Relaxed structures: Ag5CuSn2

A uniaxial stress strained Ag5CuSn2 along [100]. Positive strain is tensile. Indices refer to the conventional cell of the ordered crystal (Pm). The atoms and the rest of the lattice relaxed, so that the only stress is the imposed one.

Ag5CuSn2 (Pm), -3% uniaxial strain along [100], relaxed in PBE (VASP):
{"group": "Pm", "cell": {"a": 4.995, "b": 4.818, "c": 6.168, "beta": 90.11}, "sites": [["Ag", "1a", 0.1713, 0, 0.25], ["Ag", "1a", 0.6777, 0, 0.506], ["Ag", "1b", 0.3221, 0.5, 0.9961], ["Ag", "1b", 0.8254, 0.5, 0.2495], ["Ag", "1b", 0.8396, 0.5, 0.7509], ["Cu", "1a", 0.1673, 0, 0.7498], ["Sn", "1a", 0.6762, 0, 0.9892], ["Sn", "1b", 0.3204, 0.5, 0.5085]]}

Ag5CuSn2 (Pm), -1.5% uniaxial strain along [100], relaxed in PBE (VASP):
{"group": "Pm", "cell": {"a": 5.072, "b": 4.823, "c": 6.081, "beta": 90.2}, "sites": [["Ag", "1a", 0.1689, 0, 0.2502], ["Ag", "1a", 0.6775, 0, 0.504], ["Ag", "1b", 0.323, 0.5, 0.9973], ["Ag", "1b", 0.8278, 0.5, 0.2492], ["Ag", "1b", 0.8423, 0.5, 0.7511], ["Cu", "1a", 0.1652, 0, 0.7497], ["Sn", "1a", 0.6722, 0, 0.9898], ["Sn", "1b", 0.3231, 0.5, 0.5087]]}

Ag5CuSn2 (Pm), +1.5% uniaxial strain along [100], relaxed in PBE (VASP):
{"group": "Pm", "cell": {"a": 5.227, "b": 4.788, "c": 5.992, "beta": 90.38}, "sites": [["Ag", "1a", 0.1648, 0, 0.2516], ["Ag", "1a", 0.6786, 0, 0.502], ["Ag", "1b", 0.3217, 0.5, 0.9987], ["Ag", "1b", 0.8304, 0.5, 0.2481], ["Ag", "1b", 0.8475, 0.5, 0.7507], ["Cu", "1a", 0.164, 0, 0.7489], ["Sn", "1a", 0.6656, 0, 0.9906], ["Sn", "1b", 0.3273, 0.5, 0.5093]]}

Ag5CuSn2 (Pm), +3% uniaxial strain along [100], relaxed in PBE (VASP):
{"group": "Pm", "cell": {"a": 5.304, "b": 4.759, "c": 5.967, "beta": 90.68}, "sites": [["Ag", "1a", 0.1625, 0, 0.2525], ["Ag", "1a", 0.6804, 0, 0.5007], ["Ag", "1b", 0.3199, 0.5, 0.0002], ["Ag", "1b", 0.8314, 0.5, 0.247], ["Ag", "1b", 0.8509, 0.5, 0.75], ["Cu", "1a", 0.1636, 0, 0.7492], ["Sn", "1a", 0.6612, 0, 0.99], ["Sn", "1b", 0.3301, 0.5, 0.5104]]}

Ag5CuSn2 (Pm), +3% uniaxial strain along [100], other dimensions held, relaxed in PBE (VASP):
{"group": "Pm", "cell": {"a": 5.304, "b": 4.809, "c": 6.029, "beta": 90.28}, "sites": [["Ag", "1a", 0.1635, 0, 0.2519], ["Ag", "1a", 0.6808, 0, 0.5021], ["Ag", "1b", 0.3199, 0.5, 0.9988], ["Ag", "1b", 0.8311, 0.5, 0.2478], ["Ag", "1b", 0.8493, 0.5, 0.7506], ["Cu", "1a", 0.1634, 0, 0.7487], ["Sn", "1a", 0.6632, 0, 0.9907], ["Sn", "1b", 0.3288, 0.5, 0.5095]]}
